Relaxed structures: Co5Ga6

Films of Co5Ga6 with (001) faces were cut to different thicknesses. Each has the bulk's composition, and bare surfaces. The in-plane lattice was held at the bulk's, and all atoms relaxed.

The (001) surface of Co5Ga6 (Immm), 6.0 Å film, relaxed in r2SCAN:
11
Lattice="4.0167 0 0 0 5.5776 0 0 0 17.1966" pbc="T T F"
Ga 2.008 1.397 6.449
Ga 2.008 4.18 6.449
Co 0 0 6.618
Co 0 2.789 6.755
Ga 0 1.307 8.598
Co 2.008 2.789 8.598
Ga 0 4.27 8.598
Co 0 2.789 10.442
Co 0 0 10.579
Ga 2.008 1.397 10.748
Ga 2.008 4.18 10.748

The (001) surface of Co5Ga6 (Immm), 6.0 Å film, relaxed in PBEsol:
11
Lattice="4.0105 0 0 0 5.565 0 0 0 17.1966" pbc="T T F"
Ga 2.005 1.391 6.456
Ga 2.005 4.174 6.456
Co 0 0 6.62
Co 0 2.783 6.759
Ga 0 1.304 8.598
Co 2.005 2.783 8.598
Ga 0 4.261 8.598
Co 0 2.783 10.438
Co 0 0 10.577
Ga 2.005 1.391 10.741
Ga 2.005 4.174 10.741

The (001) surface of Co5Ga6 (Immm), 12.0 Å film, relaxed in r2SCAN:
22
Lattice="4.0167 0 0 0 5.5776 0 0 0 23.2034" pbc="T T F"
Ga 2.008 1.404 6.405
Ga 2.008 4.174 6.405
Co 0 0 6.609
Co 0 2.789 6.768
Ga 0 1.306 8.598
Co 2.008 2.789 8.618
Ga 0 4.271 8.598
Ga 2.008 1.351 10.544
Ga 2.008 4.226 10.544
Co 0 2.789 10.552
Co 0 0 10.668
Co 2.008 2.789 12.536
Co 2.008 0 12.652
Ga 0 1.438 12.659
Ga 0 4.14 12.659
Co 0 0 14.586
Ga 2.008 1.483 14.605
Ga 2.008 4.095 14.605
Co 2.008 0 16.436
Co 2.008 2.789 16.595
Ga 0 1.385 16.798
Ga 0 4.193 16.798

The (001) surface of Co5Ga6 (Immm), 12.0 Å film, relaxed in PBEsol:
22
Lattice="4.0105 0 0 0 5.565 0 0 0 23.2034" pbc="T T F"
Ga 2.005 1.395 6.418
Ga 2.005 4.17 6.418
Co 0 0 6.62
Co 0 2.783 6.775
Ga 0 1.305 8.605
Co 2.005 2.783 8.619
Ga 0 4.26 8.605
Ga 2.005 1.348 10.542
Ga 2.005 4.217 10.542
Co 0 2.783 10.557
Co 0 0 10.67
Co 2.005 2.783 12.533
Co 2.005 0 12.646
Ga 0 1.435 12.661
Ga 0 4.13 12.661
Co 0 0 14.585
Ga 2.005 1.477 14.598
Ga 2.005 4.088 14.598
Co 2.005 0 16.429
Co 2.005 2.783 16.584
Ga 0 1.387 16.785
Ga 0 4.178 16.785

The (001) surface of Co5Ga6 (Immm), 18.0 Å film, relaxed in r2SCAN:
33
Lattice="4.0167 0 0 0 5.5776 0 0 0 29.2101" pbc="T T F"
Ga 2.008 1.404 6.4
Ga 2.008 4.174 6.4
Co 0 0 6.602
Co 0 2.789 6.761
Ga 0 1.305 8.595
Co 2.008 2.789 8.605
Ga 0 4.272 8.595
Ga 2.008 1.351 10.534
Co 0 2.789 10.541
Ga 2.008 4.227 10.534
Co 0 0 10.673
Co 2.008 2.789 12.511
Co 2.008 0 12.654
Ga 0 1.447 12.662
Ga 0 4.131 12.662
Co 0 0 14.605
Ga 2.008 1.49 14.605
Ga 2.008 4.087 14.605
Ga 0 1.447 16.548
Ga 0 4.131 16.548
Co 2.008 0 16.556
Co 2.008 2.789 16.699
Co 0 0 18.537
Ga 2.008 1.351 18.676
Co 0 2.789 18.669
Ga 2.008 4.227 18.676
Ga 0 1.305 20.615
Co 2.008 2.789 20.605
Ga 0 4.272 20.615
Co 0 2.789 22.45
Co 0 0 22.608
Ga 2.008 1.404 22.81
Ga 2.008 4.174 22.81

The (001) surface of Co5Ga6 (Immm), 18.0 Å film, relaxed in PBEsol:
33
Lattice="4.0105 0 0 0 5.565 0 0 0 29.2101" pbc="T T F"
Ga 2.005 1.394 6.422
Ga 2.005 4.171 6.422
Co 0 0 6.621
Co 0 2.783 6.775
Ga 0 1.304 8.609
Co 2.005 2.783 8.613
Ga 0 4.261 8.609
Ga 2.005 1.347 10.539
Ga 2.005 4.218 10.539
Co 0 2.783 10.554
Co 0 0 10.682
Co 2.005 2.783 12.514
Co 2.005 0 12.654
Ga 0 1.444 12.67
Ga 0 4.121 12.67
Co 0 0 14.605
Ga 2.005 1.485 14.605
Ga 2.005 4.08 14.605
Ga 0 1.444 16.54
Ga 0 4.121 16.54
Co 2.005 0 16.556
Co 2.005 2.783 16.696
Co 0 0 18.528
Ga 2.005 1.347 18.671
Co 0 2.783 18.656
Ga 2.005 4.218 18.671
Ga 0 1.304 20.601
Co 2.005 2.783 20.597
Ga 0 4.261 20.601
Co 0 2.783 22.435
Co 0 0 22.59
Ga 2.005 1.394 22.788
Ga 2.005 4.171 22.788
